Relaxed structures: Cr2HfZrN4

Biaxial strain was applied to Cr2HfZrN4 in the (001) plane. Positive strain is tensile. Indices refer to the conventional cell of the ordered crystal (Cmmm). On the tetragonal axes of the simpler crystal in which Zr and Hf aren't told apart, (001) is of the type {100}. The atoms and the rest of the lattice relaxed, so that the only stress is the imposed one.

Cr2HfZrN4 (Cmmm), spin-polarized, relaxed in PBE (VASP):
{"group": "Cmmm", "cell": {"a": 6.268, "b": 8.776, "c": 3.13}, "sites": [["Cr", "4f", 0.25, 0.25, 0.5], ["Hf", "2b", 0, 0.5, 0], ["N", "4h", 0.2458, 0.5, 0.5], ["N", "4i", 0, 0.2517, 0], ["Zr", "2a", 0, 0, 0]]}

Cr2HfZrN4 (Cmmm), -1.5% biaxial strain in the (001) plane, spin-polarized, relaxed in PBE (VASP):
{"group": "Cmmm", "cell": {"a": 6.174, "b": 8.644, "c": 3.157}, "sites": [["Cr", "4f", 0.25, 0.25, 0.5], ["Hf", "2b", 0, 0.5, 0], ["N", "4h", 0.246, 0.5, 0.5], ["N", "4i", 0, 0.2516, 0], ["Zr", "2a", 0, 0, 0]]}

Cr2HfZrN4 (Cmmm), -3% biaxial strain in the (001) plane, spin-polarized, relaxed in PBE (VASP):
{"group": "Cmmm", "cell": {"a": 6.08, "b": 8.513, "c": 3.186}, "sites": [["Cr", "4f", 0.25, 0.25, 0.5], ["Hf", "2b", 0, 0.5, 0], ["N", "4h", 0.2462, 0.5, 0.5], ["N", "4i", 0, 0.2515, 0], ["Zr", "2a", 0, 0, 0]]}

Cr2HfZrN4 (Cmmm), -4.5% biaxial strain in the (001) plane, spin-polarized, relaxed in PBE (VASP):
{"group": "Cmmm", "cell": {"a": 5.986, "b": 8.381, "c": 3.216}, "sites": [["Cr", "4f", 0.25, 0.25, 0.5], ["Hf", "2b", 0, 0.5, 0], ["N", "4h", 0.2464, 0.5, 0.5], ["N", "4i", 0, 0.2513, 0], ["Zr", "2a", 0, 0, 0]]}

Cr2HfZrN4 (Cmmm), -4.5% biaxial strain in the (001) plane, other dimensions held, spin-polarized, relaxed in PBE (VASP):
{"group": "Cmmm", "cell": {"a": 5.986, "b": 8.381, "c": 3.13}, "sites": [["Cr", "4f", 0.25, 0.25, 0.5], ["Hf", "2b", 0, 0.5, 0], ["N", "4h", 0.2464, 0.5, 0.5], ["N", "4i", 0, 0.2514, 0], ["Zr", "2a", 0, 0, 0]]}
